In4PBiSb2 (Pmm2)

This crystal was derived from In4PAsSb2 (Pmm2; itself made from InSb by substitution) by replacing As by Bi.

The geometry is from PBEsol (VASP, 520 eV cutoff) under symmetry constraints. Values from the machine-learned potential PET-OMat-S follow a separate relaxation.

Computing times, on virtual CPUs of a shared server
Method | k-points | One run
PBEsol (VASP) | 8×8×3 | 3.4 min on 2 CPUs
r2SCAN (VASP) | 8×8×3 | 7.6 min on 2 CPUs
PET-OMat-S | n/a | under 1 s on 1 CPU
One run is the wall time to compute the 8-atom cell from scratch, at fixed geometry with those k-points, plus any analysis of its bands, orbitals and charges, which differs between methods.

The formation energy's elemental references include orthorhombic P.

The crystal is orthorhombic (Pmm2). Its primitive cell in extended XYZ format, in Å:
8
Lattice="0 -4.5253 0 -4.5258 0 0 0 0 -12.8364" pbc="T T T"
P -2.263 0 -8.073
Bi 0 -2.263 -4.972
In 0 0 -12.727
In -2.263 -2.263 -9.416
In 0 0 -6.728
In -2.263 -2.263 -3.22
Sb -2.263 0 -1.555
Sb 0 -2.263 -11.073

At 0 K, PET-OMat-S finds no imaginary vibration in a supercell of 32 atoms.

Method | Formation energy (eV/atom) | Volume per atom (Å³) | Bulk modulus (GPa)
PBEsol | −0.034 | 32.86 | n/a
PET-OMat-S | −0.069 | 34.66 | 39

It has no band gap in PBEsol.